Relaxed structures: Cs2ZnSi

In Cs2ZnSi, one Zn atom in 8 was replaced by Ga, Ag or Cd. All runs used one cell of 32 atoms, in which the atoms and the lattice relaxed.

Ga substituting for Zn in Cs2ZnSi (Cmcm), 1 in 8, relaxed in r2SCAN:
{"group": "P2/m", "cell": {"a": 10.298, "b": 11.648, "c": 10.328, "beta": 102.83}, "sites": [["Cs", "4o", 0.0521, 0.1667, 0.6971], ["Cs", "4o", 0.1991, 0.3348, 0.0494], ["Cs", "4o", 0.299, 0.3352, 0.4503], ["Cs", "4o", 0.4528, 0.1669, 0.7975], ["Ga", "1a", 0, 0, 0], ["Si", "2m", 0.2301, 0, 0.0155], ["Si", "2m", 0.2673, 0, 0.4803], ["Si", "2n", 0.0194, 0.5, 0.7314], ["Si", "2n", 0.4831, 0.5, 0.769], ["Zn", "1e", 0.5, 0.5, 0], ["Zn", "1f", 0, 0.5, 0.5], ["Zn", "1g", 0.5, 0, 0.5], ["Zn", "2m", 0.246, 0, 0.2497], ["Zn", "2n", 0.2512, 0.5, 0.7505]]}

Ga substituting for Zn in Cs2ZnSi (Cmcm), 1 in 8, relaxed in PBEsol:
{"group": "P2/m", "cell": {"a": 10.106, "b": 11.414, "c": 10.136, "beta": 103.28}, "sites": [["Cs", "4o", 0.0518, 0.1679, 0.6976], ["Cs", "4o", 0.1989, 0.3344, 0.0498], ["Cs", "4o", 0.2993, 0.3345, 0.4502], ["Cs", "4o", 0.4524, 0.168, 0.798], ["Ga", "1a", 0, 0, 0], ["Si", "2m", 0.2345, 0, 0.0141], ["Si", "2m", 0.2637, 0, 0.4864], ["Si", "2n", 0.0156, 0.5, 0.7353], ["Si", "2n", 0.487, 0.5, 0.7651], ["Zn", "1e", 0.5, 0.5, 0], ["Zn", "1f", 0, 0.5, 0.5], ["Zn", "1g", 0.5, 0, 0.5], ["Zn", "2m", 0.2468, 0, 0.2522], ["Zn", "2n", 0.2513, 0.5, 0.7506]]}

Ag substituting for Zn in Cs2ZnSi (Cmcm), 1 in 8, relaxed in r2SCAN:
{"group": "P2/m", "cell": {"a": 10.332, "b": 11.533, "c": 10.399, "beta": 99.3}, "sites": [["Ag", "1a", 0, 0, 0], ["Cs", "4o", 0.0499, 0.3318, 0.2018], ["Cs", "4o", 0.2, 0.1658, 0.553], ["Cs", "4o", 0.2975, 0.1647, 0.9526], ["Cs", "4o", 0.4514, 0.3333, 0.2997], ["Si", "2m", 0.0252, 0, 0.24], ["Si", "2m", 0.482, 0, 0.2718], ["Si", "2n", 0.2296, 0.5, 0.5219], ["Si", "2n", 0.2703, 0.5, 0.9784], ["Zn", "1e", 0.5, 0.5, 0], ["Zn", "1f", 0, 0.5, 0.5], ["Zn", "1g", 0.5, 0, 0.5], ["Zn", "2m", 0.253, 0, 0.2568], ["Zn", "2n", 0.2495, 0.5, 0.7501]]}

Ag substituting for Zn in Cs2ZnSi (Cmcm), 1 in 8, relaxed in PBEsol:
{"group": "P2/m", "cell": {"a": 10.158, "b": 11.294, "c": 10.214, "beta": 99.95}, "sites": [["Ag", "1a", 0, 0, 0], ["Cs", "4o", 0.0499, 0.3309, 0.2016], ["Cs", "4o", 0.2002, 0.1665, 0.553], ["Cs", "4o", 0.2983, 0.1655, 0.9523], ["Cs", "4o", 0.4512, 0.3327, 0.2998], ["Si", "2m", 0.0205, 0, 0.2426], ["Si", "2m", 0.4848, 0, 0.2679], ["Si", "2n", 0.2333, 0.5, 0.5181], ["Si", "2n", 0.2667, 0.5, 0.9822], ["Zn", "1e", 0.5, 0.5, 0], ["Zn", "1f", 0, 0.5, 0.5], ["Zn", "1g", 0.5, 0, 0.5], ["Zn", "2m", 0.2519, 0, 0.2558], ["Zn", "2n", 0.2495, 0.5, 0.7501]]}

Cd substituting for Zn in Cs2ZnSi (Cmcm), 1 in 8, relaxed in r2SCAN:
{"group": "P2/m", "cell": {"a": 10.359, "b": 11.629, "c": 10.375, "beta": 99.88}, "sites": [["Cd", "1a", 0, 0, 0], ["Cs", "4o", 0.0488, 0.3344, 0.2025], ["Cs", "4o", 0.2017, 0.1662, 0.5505], ["Cs", "4o", 0.3029, 0.1671, 0.9495], ["Cs", "4o", 0.45, 0.3343, 0.3], ["Si", "2m", 0.0217, 0, 0.2452], ["Si", "2m", 0.4789, 0, 0.2705], ["Si", "2n", 0.2295, 0.5, 0.5219], ["Si", "2n", 0.2708, 0.5, 0.9799], ["Zn", "1e", 0.5, 0.5, 0], ["Zn", "1f", 0, 0.5, 0.5], ["Zn", "1g", 0.5, 0, 0.5], ["Zn", "2m", 0.25, 0, 0.2536], ["Zn", "2n", 0.2507, 0.5, 0.7509]]}

Cd substituting for Zn in Cs2ZnSi (Cmcm), 1 in 8, relaxed in PBEsol:
{"group": "P2/m", "cell": {"a": 10.181, "b": 11.395, "c": 10.194, "beta": 100.42}, "sites": [["Cd", "1a", 0, 0, 0], ["Cs", "4o", 0.0488, 0.3336, 0.2022], ["Cs", "4o", 0.2017, 0.167, 0.5505], ["Cs", "4o", 0.303, 0.1678, 0.9494], ["Cs", "4o", 0.45, 0.3336, 0.3], ["Si", "2m", 0.0181, 0, 0.2484], ["Si", "2m", 0.4823, 0, 0.2668], ["Si", "2n", 0.2332, 0.5, 0.518], ["Si", "2n", 0.2671, 0.5, 0.9835], ["Zn", "1e", 0.5, 0.5, 0], ["Zn", "1f", 0, 0.5, 0.5], ["Zn", "1g", 0.5, 0, 0.5], ["Zn", "2m", 0.2498, 0, 0.2535], ["Zn", "2n", 0.2507, 0.5, 0.7508]]}
